Relaxed structures: GeS

One point defect at a time was put into a sheet of GeS: Ge vacancy; S-on-Ge antisite; S vacancy. The perfect cell has 32 atoms. Its lattice was held, and the atoms relaxed.

A neutral Ge vacancy in a sheet of GeS, 32-atom cell, relaxed in PBE (GPAW):
31
Lattice="7.3165 -8.8979 0 7.3165 8.8979 0 0 0 15.4499" pbc="T T F"
Ge 10.06 -5 6.247
S 8.22 -6.618 6.351
S 4.584 2.279 6.351
Ge 6.35 -4.832 6.463
Ge 6.317 -0.711 6.502
Ge 13.804 -0.711 6.502
Ge 10.06 4.043 6.521
Ge 6.454 4.066 6.463
Ge 10.06 -0.564 6.586
S 8.233 2.361 6.637
S 11.888 2.361 6.637
S 4.639 -2.368 6.738
S 8.165 6.53 6.738
S 8.258 -2.215 6.884
S 11.862 -2.215 6.884
Ge 8.293 -7.145 8.613
Ge 4.511 1.752 8.613
S 10.06 -4.719 8.677
S 6.283 0.181 8.826
S 13.838 0.181 8.826
S 2.744 0.288 8.813
S 6.515 -4.619 8.888
S 10.06 0.165 8.869
S 6.289 4.279 8.888
S 10.06 4.463 8.914
Ge 4.65 -2.822 9.015
Ge 8.205 1.824 8.983
Ge 11.915 1.824 8.983
Ge 8.154 6.076 9.015
Ge 8.304 -3.008 9.158
Ge 11.816 -3.008 9.158

A neutral S-on-Ge antisite in a sheet of GeS, 32-atom cell, relaxed in PBE (GPAW):
32
Lattice="7.3165 -8.8979 0 7.3165 8.8979 0 0 0 15.4499" pbc="T T F"
S 2.744 -1.153 6.122
Ge 6.474 -5.09 6.379
Ge 10.06 -0.438 6.44
Ge 10.06 3.702 6.403
Ge 6.33 3.808 6.379
Ge 10.06 -4.986 6.472
S 4.44 -2.345 6.468
Ge 6.351 -0.378 6.527
Ge 13.769 -0.378 6.527
S 8.364 6.553 6.468
S 8.179 -2.055 6.584
S 11.942 -2.055 6.584
S 8.144 2.108 6.648
S 11.976 2.108 6.648
S 8.28 -6.642 6.782
S 4.524 2.256 6.782
S 6.338 -4.275 8.683
S 10.06 4.323 8.719
S 6.466 4.623 8.683
S 10.06 -4.284 8.784
S 10.06 0.01 8.829
Ge 4.451 -2.758 8.9
Ge 8.188 -2.644 8.937
Ge 11.932 -2.644 8.937
S 6.305 -0.048 8.884
S 13.816 -0.048 8.884
Ge 8.353 6.14 8.9
Ge 8.165 1.605 9.028
Ge 11.956 1.605 9.028
Ge 8.259 -7.116 9.233
Ge 4.545 1.782 9.233
S 2.744 0.304 9.327

A neutral S vacancy in a sheet of GeS, 32-atom cell, relaxed in PBE (GPAW):
31
Lattice="7.3165 -8.8979 0 7.3165 8.8979 0 0 0 15.4499" pbc="T T F"
Ge 6.402 -4.989 6.439
Ge 2.744 -0.536 6.426
Ge 6.402 3.909 6.439
Ge 10.06 -4.98 6.468
Ge 6.395 -0.534 6.506
Ge 10.06 -0.54 6.451
Ge 13.726 -0.534 6.506
Ge 10.06 4.082 6.534
S 8.228 -6.639 6.665
S 4.557 -2.191 6.673
S 8.213 -2.195 6.657
S 11.908 -2.195 6.657
S 4.576 2.259 6.665
S 8.29 2.342 6.661
S 11.83 2.342 6.661
S 8.247 6.706 6.673
S 6.339 -4.445 8.791
S 10.06 -4.384 8.811
Ge 4.22 -3.168 8.825
S 10.06 0.028 8.788
S 2.744 0.053 8.77
S 6.424 0.058 8.845
S 13.697 0.058 8.845
S 6.464 4.452 8.791
Ge 8.584 5.73 8.825
Ge 8.239 -7.198 9.016
Ge 8.183 -2.753 9.004
Ge 11.937 -2.753 9.004
Ge 4.565 1.7 9.016
Ge 8.252 1.721 8.989
Ge 11.868 1.721 8.989
